Relaxed structures: AgAlSSe

The amount of Si in AgAlSSe was varied, by putting it in place of one Al atom in cells of 32 and 16 atoms. In each cell the atoms and the lattice relaxed.

AgAlSSe (Cc), relaxed in LDA (CP2K):
{"group": "Cc", "cell": {"a": 8.063, "b": 8.083, "c": 6.639, "beta": 126.63}, "sites": [["Ag", "4a", 0.1166, 0.1451, 0.9994], ["Al", "4a", 0.1312, 0.3792, 0.5005], ["S", "4a", 0.2378, 0.3987, 0.2556], ["Se", "4a", 0.2644, 0.1341, 0.7445]]}

Si substituting for Al in AgAlSSe (Cc), 12.5% Si, relaxed in PBE (VASP):
32
Lattice="-0.0157 8.3626 -0.0099 -8.2476 -4.172 5.3298 0.107 -0.0128 10.8175" pbc="T T T"
Ag -3.036 -1.168 2.662
Al -3.15 3.147 2.653
Se -5.334 -1.108 4.015
S -5.012 3.308 3.998
S -0.887 7.524 4.029
Se -1.185 2.999 4.059
Si -5.199 5.186 5.319
Al -1.045 0.993 5.403
Ag -5.054 1.178 5.36
Ag -0.943 5.353 5.379
S -7.022 -3.357 6.677
S -2.897 0.822 6.733
Se -7.377 1.168 6.716
Se -3.233 5.334 6.76
Ag -7.121 -1.185 8.034
Al -3.072 -1.004 8.106
Ag -2.955 2.992 8.09
Al -7.265 3.173 8.055
S -4.952 -0.846 9.396
Se -5.279 3.022 9.426
S -0.792 3.345 9.441
Se -1.114 7.185 9.484
Al -5.147 1 10.742
Ag -0.818 1.178 10.801
Al -0.996 5.169 10.812
Ag -5.011 5.36 10.771
S -7.017 0.867 12.047
Se -7.317 -2.992 12.122
Se -3.157 1.141 12.113
S -2.855 4.992 12.134
Al -7.198 -0.953 13.421
Ag -7.06 3.023 13.437

Si substituting for Al in AgAlSSe (Cc), 12.5% Si, relaxed in LDA (CP2K):
32
Lattice="-0.0314 8.1283 -0.0186 -7.9966 -4.0447 5.283 0.0699 -0.024 10.6609" pbc="T T T"
Ag -2.987 -1.173 2.637
Al -3.059 3.033 2.626
S -4.899 3.191 3.943
S -0.92 7.303 3.943
Se -5.154 -0.985 4.014
Se -1.13 2.946 4.016
Si -5.059 5.061 5.212
Al -1.011 0.967 5.329
Ag -0.957 5.235 5.282
Ag -4.908 1.216 5.368
S -6.817 -3.264 6.579
S -2.83 0.798 6.647
Se -7.145 1.095 6.664
Se -3.151 5.141 6.655
Ag -6.936 -1.199 7.915
Al -3 -1.002 7.999
Ag -2.933 2.885 7.958
Al -7.06 3.08 7.961
S -4.861 -0.836 9.255
Se -5.122 2.985 9.332
S -0.843 3.23 9.279
Se -1.098 7.008 9.359
Al -5.013 0.977 10.599
Ag -0.812 1.176 10.641
Ag -4.889 5.26 10.635
Al -1.006 5.017 10.651
S -6.865 0.86 11.878
Se -3.053 1.05 11.95
Se -7.075 -2.939 11.995
S -2.832 4.843 11.964
Al -7.003 -0.92 13.258
Ag -6.902 2.915 13.26

Si substituting for Al in AgAlSSe (Cc), 25% Si, relaxed in PBE (VASP):
16
Lattice="0.0806 -4.2173 5.4289 0.0397 4.1863 5.4047 -8.2965 0.0412 -0.094" pbc="T T T"
S -7.081 0.886 1.209
Al -7.303 -0.93 2.622
Ag -3.032 -1.175 2.677
Se -5.33 -1.075 4.026
S -0.86 -0.834 4.05
Se -1.169 3.004 4.086
Si -5.157 -3.184 5.296
Ag -0.865 -3.014 5.394
Al -1.037 0.99 5.425
Ag -5.03 1.206 5.391
Se -3.18 -3.068 6.731
Se -7.363 1.212 6.732
S -2.883 0.8 6.765
Ag -7.094 -1.167 8.026
Al -3.05 -1.063 8.1
S -4.933 -0.909 9.41

Si substituting for Al in AgAlSSe (Cc), 25% Si, relaxed in LDA (CP2K):
16
Lattice="0.0898 -4.2413 5.1416 -0.0959 4.1415 5.0674 -7.9834 0.1863 0.0049" pbc="T T T"
S -6.77 0.915 1.095
Ag -3.171 -1.173 2.458
Al -6.974 -0.802 2.596
S -0.937 -0.803 3.719
Se -1.207 3.005 3.928
Se -5.118 -0.763 4.077
Si -4.971 -3.093 4.823
Ag -0.801 -2.858 5.081
Al -1.008 0.96 5.124
Ag -4.801 1.496 5.389
Se -3.1 -3.118 6.292
S -2.761 0.747 6.525
Se -7.094 1.226 6.563
Ag -7.04 -1.262 7.533
Al -3.046 -1.173 7.684
S -4.93 -0.995 8.9
